Ba3SrMg2P3Cl3 (Cm)

Ba3SrMg2P3Cl3 was built from Ba4Cu2P3Cl3 (C2/m; itself made from Sr2CuO3 by substitution) by replacing Cu by Mg, then replacing 25% of the Ba by Sr in an ordered pattern.

Method
VASP relaxed the cell in PBEsol, with PBE PAW potentials (Mg, P, Cl, Sr_sv, Ba_sv), a 450 eV cutoff, Gaussian smearing of 0.02 eV. That geometry also served for the hybrid HSE06 (VASP).

Computing times, on virtual CPUs of a shared server
Method | k-points | One run
PBEsol (VASP) | 6×6×3 | 4.1 min on 2 CPUs
r2SCAN (VASP) | 6×6×3 | 4.6 min on 6 CPUs
HSE06 (VASP) | 3×3×2 | 7.4 min on 6 CPUs
One run is the wall time to compute the 12-atom cell from scratch, at fixed geometry with those k-points, plus any analysis of its bands, orbitals and charges, which differs between methods.

A machine-learned potential finds that this structure, once disturbed, distorts and gains at least 10 meV per atom. The formation energy's elemental references include orthorhombic P.

Structure
{"space_group": "Cm (No. 8)", "abc_angstrom": [18.458, 4.345, 9.405], "angles": [90, 103.73, 90], "sites": [["P", "2a", 0.1757, 0, 0.3144], ["P", "2a", 0.0016, 0, 0.4972], ["P", "2a", 0.8238, 0, 0.673], ["Cl", "2a", 0.9925, 0, 0.9984], ["Cl", "2a", 0.8276, 0, 0.1539], ["Cl", "2a", 0.1693, 0, 0.8684], ["Mg", "2a", 0.0425, 0, 0.2742], ["Mg", "2a", 0.9579, 0, 0.716], ["Sr", "2a", 0.6687, 0, 0.1011], ["Ba", "2a", 0.3541, 0, 0.4324], ["Ba", "2a", 0.6462, 0, 0.5607], ["Ba", "2a", 0.3402, 0, 0.9102]]}

Properties
Property | Method and value
Band gap (eV) | PBEsol gives 0.13, HSE06 gives 0.74
Formation energy (eV/atom) | PBEsol gives −1.362
Volume per atom (Å³) | PBEsol gives 30.53

The PBEsol gap is so narrow that the bands may be crossed or inverted.

Stability
At 0 K, the machine-learned potential SevenNet-0 finds it unstable, with imaginary vibration at the zone centre (down to 45i cm⁻¹).